Relaxed structures: CaIr2In2

The crystal structure of CaIr2In2 was changed from Fmmm to P21/m or I4/mmm. The composition was held, and the atoms and the lattice relaxed within each structure's symmetry.

CaIr2In2 (I4/mmm), started as Fmmm, relaxed in rMS-RPBEl (VASP):
{"group": "I4/mmm", "cell": {"a": 4.45, "c": 11.03}, "sites": [["Ca", "2a", 0, 0, 0], ["In", "4d", 0, 0.5, 0.25], ["Ir", "4e", 0, 0, 0.3912]]}

CaIr2In2 (P21/m), relaxed in r2SCAN (VASP):
{"group": "P2_1/m", "cell": {"a": 4.639, "b": 4.363, "c": 10.997, "beta": 96.64}, "sites": [["Ca", "2e", 0.1933, 0.75, 0.2504], ["In", "2e", 0.2475, 0.25, 0.4938], ["In", "2e", 0.3413, 0.75, 0.875], ["Ir", "2e", 0.1341, 0.25, 0.0009], ["Ir", "2e", 0.2875, 0.75, 0.6347]]}

CaIr2In2 (P21/m), relaxed in rMS-RPBEl (VASP):
{"group": "P2_1/m", "cell": {"a": 4.651, "b": 4.342, "c": 11.055, "beta": 96.6}, "sites": [["Ca", "2e", 0.2003, 0.75, 0.2511], ["In", "2e", 0.2485, 0.25, 0.4939], ["In", "2e", 0.3395, 0.75, 0.8756], ["Ir", "2e", 0.1337, 0.25, 0.0023], ["Ir", "2e", 0.2856, 0.75, 0.6351]]}
